Relaxed structures: NaCoO2

A uniaxial stress strained NaCoO2 along [0001]. Positive strain is tensile. Indices refer to the conventional cell of the ordered crystal (R-3m). The atoms and the rest of the lattice relaxed, so that the only stress is the imposed one.

NaCoO2 (R-3m), -1.5% uniaxial strain along [0001], relaxed in PBEsol (VASP):
{"group": "R-3m", "cell": {"a": 2.899, "c": 15.15}, "sites": [["Co", "3b", 0, 0, 0.5], ["Na", "3a", 0, 0, 0], ["O", "6c", 0, 0, 0.2294]]}

NaCoO2 (R-3m), -1.5% uniaxial strain along [0001], relaxed in LDA (SIESTA):
{"group": "R-3m", "cell": {"a": 2.877, "c": 14.856}, "sites": [["Co", "3b", 0, 0, 0.5], ["Na", "3a", 0, 0, 0], ["O", "6c", 0, 0, 0.23]]}

NaCoO2 (R-3m), -3% uniaxial strain along [0001], relaxed in PBEsol (VASP):
{"group": "R-3m", "cell": {"a": 2.907, "c": 14.919}, "sites": [["Co", "3b", 0, 0, 0.5], ["Na", "3a", 0, 0, 0], ["O", "6c", 0, 0, 0.2297]]}

NaCoO2 (R-3m), -3% uniaxial strain along [0001], relaxed in LDA (SIESTA):
{"group": "R-3m", "cell": {"a": 2.886, "c": 14.63}, "sites": [["Co", "3b", 0, 0, 0.5], ["Na", "3a", 0, 0, 0], ["O", "6c", 0, 0, 0.2303]]}

NaCoO2 (R-3m), -4.5% uniaxial strain along [0001], relaxed in PBEsol (VASP):
{"group": "R-3m", "cell": {"a": 2.917, "c": 14.689}, "sites": [["Co", "3b", 0, 0, 0.5], ["Na", "3a", 0, 0, 0], ["O", "6c", 0, 0, 0.23]]}

NaCoO2 (R-3m), -4.5% uniaxial strain along [0001], relaxed in LDA (SIESTA):
{"group": "R-3m", "cell": {"a": 2.896, "c": 14.403}, "sites": [["Co", "3b", 0, 0, 0.5], ["Na", "3a", 0, 0, 0], ["O", "6c", 0, 0, 0.2306]]}

NaCoO2 (R-3m), -4.5% uniaxial strain along [0001], other dimensions held, relaxed in PBEsol (VASP):
{"group": "R-3m", "cell": {"a": 2.89, "c": 14.689}, "sites": [["Co", "3b", 0, 0, 0.5], ["Na", "3a", 0, 0, 0], ["O", "6c", 0, 0, 0.2305]]}

NaCoO2 (R-3m), -4.5% uniaxial strain along [0001], other dimensions held, relaxed in LDA (SIESTA):
{"group": "R-3m", "cell": {"a": 2.868, "c": 14.403}, "sites": [["Co", "3b", 0, 0, 0.5], ["Na", "3a", 0, 0, 0], ["O", "6c", 0, 0, 0.2311]]}
